Relaxed structures: Ti10Ge5Si

Biaxial strain was applied to Ti10Ge5Si in the (100) plane. Positive strain is tensile. Indices refer to the conventional cell of the ordered crystal (Amm2). On the hexagonal axes of the simpler crystal in which Si and Ge aren't told apart, (100) is of the type {0001}. The atoms and the rest of the lattice relaxed, so that the only stress is the imposed one.

Ti10Ge5Si (Amm2), +1% biaxial strain in the (100) plane, relaxed in PBEsol (VASP):
{"group": "Amm2", "cell": {"a": 5.118, "b": 13.074, "c": 7.564}, "sites": [["Ge", "2a", 0, 0, 0.6092], ["Ge", "4d", 0, 0.1952, 0.1942], ["Ge", "4e", 0.5, 0.1945, 0.806], ["Si", "2b", 0.5, 0, 0.3905], ["Ti", "2a", 0, 0, 0.2524], ["Ti", "2b", 0.5, 0, 0.7451], ["Ti", "4d", 0, 0.1247, 0.875], ["Ti", "4e", 0.5, 0.1235, 0.1276], ["Ti", "8f", 0.2511, 0.1657, 0.4993]]}

Ti10Ge5Si (Amm2), +2% biaxial strain in the (100) plane, relaxed in PBEsol (VASP):
{"group": "Amm2", "cell": {"a": 5.1, "b": 13.203, "c": 7.639}, "sites": [["Ge", "2a", 0, 0, 0.3904], ["Ge", "4d", 0, 0.1949, 0.8061], ["Ge", "4e", 0.5, 0.1942, 0.1937], ["Si", "2b", 0.5, 0, 0.6099], ["Ti", "2a", 0, 0, 0.747], ["Ti", "2b", 0.5, 0, 0.2555], ["Ti", "4d", 0, 0.1249, 0.1253], ["Ti", "4e", 0.5, 0.1237, 0.872], ["Ti", "8f", 0.2511, 0.1657, 0.5007]]}

Ti10Ge5Si (Amm2), +3% biaxial strain in the (100) plane, relaxed in PBEsol (VASP):
{"group": "Amm2", "cell": {"a": 5.084, "b": 13.333, "c": 7.714}, "sites": [["Ge", "2a", 0, 0, 0.39], ["Ge", "4d", 0, 0.1946, 0.8064], ["Ge", "4e", 0.5, 0.1939, 0.1935], ["Si", "2b", 0.5, 0, 0.6102], ["Ti", "2a", 0, 0, 0.7464], ["Ti", "2b", 0.5, 0, 0.2561], ["Ti", "4d", 0, 0.1252, 0.1256], ["Ti", "4e", 0.5, 0.1239, 0.8716], ["Ti", "8f", 0.2511, 0.1657, 0.5008]]}

Ti10Ge5Si (Amm2), +3% biaxial strain in the (100) plane, other dimensions held, relaxed in PBEsol (VASP):
{"group": "Amm2", "cell": {"a": 5.137, "b": 13.333, "c": 7.714}, "sites": [["Ge", "2a", 0, 0, 0.3896], ["Ge", "4d", 0, 0.1945, 0.8065], ["Ge", "4e", 0.5, 0.1938, 0.1933], ["Si", "2b", 0.5, 0, 0.6106], ["Ti", "2a", 0, 0, 0.7454], ["Ti", "2b", 0.5, 0, 0.2573], ["Ti", "4d", 0, 0.1258, 0.1262], ["Ti", "4e", 0.5, 0.1245, 0.871], ["Ti", "8f", 0.2511, 0.1657, 0.5008]]}
